Relaxed structures: IrCo6Ni

One point defect at a time was put into IrCo6Ni: Co vacancy (site 1 of 2); Co vacancy (site 2 of 2). The perfect cell has 24 atoms. Its lattice was held, and the atoms relaxed.

IrCo6Ni (P-6m2), spin-polarized, relaxed in r2SCAN+rVV10:
{"group": "P-6m2", "cell": {"a": 5.043, "c": 4.041}, "sites": [["Co", "3j", 0.5064, 0.0129, 0], ["Co", "3k", 0.3337, 0.1669, 0.5], ["Ir", "1d", "1/3", "2/3", 0.5], ["Ni", "1a", 0, 0, 0]]}

A neutral Co vacancy (site 1 of 2) in IrCo6Ni (P-6m2), 24-atom cell, spin-polarized, relaxed in r2SCAN:
23
Lattice="5.0607 0 4.054 -2.5304 4.3827 4.054 -2.5304 -4.3827 4.054" pbc="T T T"
Co -1.251 0.722 2.027
Ni -0.022 -0.021 4.028
Co -1.289 2.196 4.009
Ni -2.523 -4.353 4.08
Co 1.228 -2.213 4.105
Co 2.515 0.018 4.099
Co 1.293 2.142 4.072
Ir -2.481 -1.491 5.971
Co -0.001 -1.451 6.048
Co 1.255 -3.65 6.104
Co -1.232 -3.632 6.061
Co -3.804 0.726 6.114
Co -1.272 0.738 6.058
Co 1.264 0.733 6.071
Co -2.531 2.883 6.101
Ir -0.006 2.925 6.081
Co 2.528 2.922 6.091
Ir 2.582 -1.488 6.191
Co 1.154 -2.219 8.102
Co -2.531 0.043 8.057
Ni -0.006 0.004 8.108
Co 2.499 0.11 8.114
Co 1.322 2.192 8.09

A neutral Co vacancy (site 1 of 2) in IrCo6Ni (P-6m2), 24-atom cell, spin-polarized, relaxed in PBEsol:
23
Lattice="5.01 0 4.022 -2.505 4.3388 4.022 -2.505 -4.3388 4.022" pbc="T T T"
Co -1.241 0.716 2.011
Ni -2.5 -4.325 4.03
Co 1.209 -2.188 4.042
Ni -0.01 -0.011 4.014
Co 2.488 0.029 4.042
Co 1.288 2.147 4.023
Co -1.287 2.17 4.002
Co -1.24 -3.599 6.028
Co 1.248 -3.61 6.045
Ir -2.474 -1.465 5.978
Co -0.013 -1.455 6.017
Co -3.756 0.739 6.049
Co -1.26 0.724 6.021
Co 1.249 0.722 6.028
Co -2.513 2.874 6.038
Ir 0.001 2.892 6.033
Co 2.504 2.896 6.038
Ir 2.537 -1.463 6.088
Co 1.195 -2.191 8.042
Co -2.511 0.047 8.024
Ni 0.005 -0.003 8.044
Co 2.495 0.061 8.046
Co 1.29 2.15 8.043

A neutral Co vacancy (site 1 of 2) in IrCo6Ni (P-6m2), 24-atom cell, spin-polarized, relaxed in r2SCAN+rVV10:
23
Lattice="5.0431 0 4.0408 -2.5215 4.3674 4.0408 -2.5215 -4.3674 4.0408" pbc="T T T"
Co -1.246 0.719 2.02
Ni -0.024 -0.024 4.016
Co -1.283 2.189 3.995
Ni -2.513 -4.335 4.066
Co 1.222 -2.205 4.091
Co 2.505 0.017 4.086
Co 1.286 2.135 4.055
Ir -2.471 -1.487 5.947
Co -1.227 -3.62 6.041
Co 0 -1.447 6.028
Co -1.266 0.735 6.039
Co 1.252 -3.638 6.083
Co -3.79 0.724 6.094
Co 1.259 0.729 6.051
Co -2.522 2.873 6.081
Ir -0.005 2.914 6.061
Co 2.52 2.913 6.071
Ir 2.574 -1.484 6.175
Co -2.523 0.044 8.031
Co 1.149 -2.213 8.076
Ni -0.006 0.003 8.082
Co 2.49 0.112 8.087
Co 1.315 2.186 8.067

A neutral Co vacancy (site 2 of 2) in IrCo6Ni (P-6m2), 24-atom cell, spin-polarized, relaxed in r2SCAN:
23
Lattice="5.0607 0 4.054 -2.5304 4.3827 4.054 -2.5304 -4.3827 4.054" pbc="T T T"
Co 0.002 -1.448 2.011
Co -1.219 -2.217 4.047
Co -2.515 0.055 4.045
Ni 0.01 -0.006 4.054
Co 2.529 0.064 4.068
Co -1.306 2.151 4.063
Co 1.311 2.164 4.061
Co -1.264 -3.651 6.056
Ir -2.533 -1.459 6.081
Co 0 -1.463 6.106
Ir 2.49 -1.525 6.069
Co -3.771 0.728 6.087
Co 1.255 0.722 6.097
Co 3.775 0.698 6.083
Co -1.248 0.764 6.079
Co 2.545 2.902 6.075
Ir 0.036 2.989 6.093
Co 1.228 -2.225 8.111
Co -2.52 0.049 8.105
Co -1.322 2.16 8.094
Co 1.306 2.168 8.108
Ni -0.026 0.019 8.158
Ni -0.029 0.013 12.112

A neutral Co vacancy (site 2 of 2) in IrCo6Ni (P-6m2), 24-atom cell, spin-polarized, relaxed in PBEsol:
23
Lattice="5.01 0 4.022 -2.505 4.3388 4.022 -2.505 -4.3388 4.022" pbc="T T T"
Co 0.007 -1.439 2.008
Co -1.217 -2.204 4.018
Ni -0.004 0.002 4.022
Co 2.507 0.058 4.022
Co -1.292 2.148 4.025
Co -1.249 -3.62 6.027
Ir 2.483 -1.492 6.028
Ir -2.503 -1.447 6.033
Co 0.006 -1.447 6.039
Co -3.743 0.718 6.038
Co -1.241 0.742 6.032
Co 1.25 0.713 6.036
Co 3.747 0.704 6.034
Ir 0.028 2.934 6.038
Co 2.516 2.883 6.028
Ni 2.478 -4.331 8.021
Co -1.205 -2.183 8.048
Co 1.212 -2.205 8.039
Co 2.504 0.045 8.041
Co -2.494 0.053 8.049
Co -1.302 2.139 8.044
Co 1.291 2.147 8.044
Ni -0.02 0.019 8.067

A neutral Co vacancy (site 2 of 2) in IrCo6Ni (P-6m2), 24-atom cell, spin-polarized, relaxed in r2SCAN+rVV10:
23
Lattice="5.0431 0 4.0408 -2.5215 4.3674 4.0408 -2.5215 -4.3674 4.0408" pbc="T T T"
Co 0.003 -1.442 2.004
Co -1.215 -2.209 4.035
Ni 0.009 -0.005 4.041
Co -2.508 0.053 4.031
Co 1.306 2.157 4.047
Co 2.522 0.065 4.055
Co -1.3 2.145 4.05
Co -1.26 -3.638 6.036
Ir 2.481 -1.522 6.049
Ir -2.525 -1.454 6.061
Co -0.001 -1.458 6.086
Co -3.759 0.725 6.067
Co 1.25 0.719 6.077
Co 3.763 0.695 6.063
Co -1.242 0.761 6.059
Co 2.535 2.892 6.055
Ir 0.037 2.98 6.074
Co 1.224 -2.219 8.083
Co -2.509 0.05 8.08
Ni -0.027 0.019 8.134
Co -1.317 2.151 8.067
Co 1.303 2.159 8.082
Ni -0.03 0.014 12.07
